Computed properties of Mg2WGeO6 (R3)

Mg2WGeO6 was modelled from Mg2SnGeO6 (R3; itself made from MgGeO3 by substitution) by replacing Sn by W.

Method
Structure relaxed by PBE in our DFT code. Also run on that structure: the hybrid B3LYP+D3(BJ) (our DFT code). Relaxed separately: the machine-learned potential PET-OMat-S.

Computing times, on virtual CPUs of a shared Intel Xeon (Granite Rapids) server
Method | k-points | One run
PBE (our DFT code) | 6×6×6 | 58 s on 1 CPU
mBJ (VASP) | 6×6×6 | not given
B3LYP+D3(BJ) (our DFT code) | 3×3×3 | 42 s on 1 CPU
PET-OMat-S | n/a | under 1 s on 1 CPU
One run is the wall time to compute the 10-atom cell from scratch, at fixed geometry with those k-points, plus any analysis of its bands, orbitals and charges, which differs between methods.

The B3LYP+D3(BJ) k-mesh misses a band edge, which was reached by a step of 0.10 eV along the PBE bands. Spin-orbit coupling is left out of the properties listed below, though the crystal holds W.

Structure
The crystal is trigonal, R3 (No. 146, hexagonal axes), with a = 5.365 Å, c = 13.774 Å. Its sites are O 9b (0.4015, 0.0353, 0.0889), 9b (0.3485, 0.3105, 0.2526); Mg 3a (0, 0, 0.3528), 3a (0, 0, 0.6428); Ge 3a (0, 0, 0.1271); W 3a (0, 0, 0.8525). Mg has 6 O at 2.06 to 2.25 Å; Ge has 6 O at 2.13 to 2.48 Å; W has 6 O at 1.89 to 2.02 Å.

Properties
Band gap (eV): PBE gives 1.99, B3LYP+D3(BJ) gives 3.24
Formation energy (eV/atom): PBE gives −2.120
Volume per atom (Å³): PBE gives 11.44, PET-OMat-S gives 11.61
Bulk modulus (GPa): PET-OMat-S gives 129

In PBE the gap is indirect; the valence edge is mainly O p and Ge s; the conduction edge is mainly W d.

Stability
At 0 K, PET-OMat-S finds it unstable, with imaginary vibration in a supercell of 80 atoms (down to 29i cm⁻¹).